Relaxed structures: CuGaO2

In CuGaO2, every Cu atom was replaced by Na or Ag. Each began in the structure of CuGaO2, and the atoms and the lattice relaxed within its symmetry.

CuGaO2 (P3m1), unstable to distortion according to a learned potential, relaxed in LDA:
{"group": "P3m1", "cell": {"a": 3.138, "c": 5.337}, "sites": [["Cu", "1a", 0, 0, 0.9998], ["Ga", "1b", "1/3", "2/3", 0.5154], ["O", "1a", 0, 0, 0.3923], ["O", "1b", "1/3", "2/3", 0.853]]}

NaGaO2 (P3m1), relaxed in LDA:
{"group": "P3m1", "cell": {"a": 3.17, "c": 5.817}, "sites": [["Ga", "1b", "1/3", "2/3", 0.53], ["Na", "1a", 0, 0, 0.003], ["O", "1a", 0, 0, 0.4031], ["O", "1b", "1/3", "2/3", 0.8245]]}

NaGaO2 (P3m1), held on the lattice of CuGaO2, relaxed in LDA:
{"group": "P3m1", "cell": {"a": 3.138, "c": 5.339}, "sites": [["Ga", "1b", "1/3", "2/3", 0.5207], ["Na", "1a", 0, 0, 0.0044], ["O", "1a", 0, 0, 0.3977], ["O", "1b", "1/3", "2/3", 0.8379]]}
